Tetragonal GaAl2N2As from first principles

The starting structure is that of AlN (F-43m), with 1/3 of the N replaced by As and 1/3 of the Al replaced by Ga in one ordered arrangement.

Method
VASP relaxed the cell in LDA, with PBE PAW potentials (N, Al, Ga_d, As), a 520 eV cutoff, Gaussian smearing of 0.1 eV. A copy was also relaxed with the machine-learned potential PET-OMat-S.

Computing times, on virtual CPUs of a shared server
Method | k-points | One run
LDA (VASP) | 11×11×11 | 2.6 min on 1 CPU
r2SCAN (VASP) | 11×11×11 | 3.2 min on 2 CPUs
PET-OMat-S | n/a | under 1 s on 1 CPU
One run is the wall time to compute the 6-atom cell from scratch, at fixed geometry with those k-points, plus any analysis of its bands, orbitals and charges, which differs between methods.

The density of states is a broadened average over interpolated bands, and can be 20% or more from the value at the Fermi level itself.

Structure
The crystal is tetragonal (I-4m2). Its primitive cell in extended XYZ format, in Å:
6
Lattice="0 -3.3751 0 -3.3751 0 0 1.6876 -1.6876 -7.2836" pbc="T T T"
N -1.688 -3.375 -1.048
N -1.688 -3.375 -6.235
Al -1.688 -1.688 -5.272
Al 0 -3.375 -2.012
Ga -1.688 -1.688 0
As 0 -1.688 -3.642

Properties
Method | Formation energy (eV/atom) | Volume per atom (Å³) | Bulk modulus (GPa) | Density of states at E_F (states/eV per atom)
LDA | −0.703 | 13.83 | n/a | 0.15
PET-OMat-S | −0.539 | 14.45 | 119 | n/a

It has no band gap in LDA.

Stability
At 0 K, PET-OMat-S finds no imaginary vibration in a supercell of 24 atoms.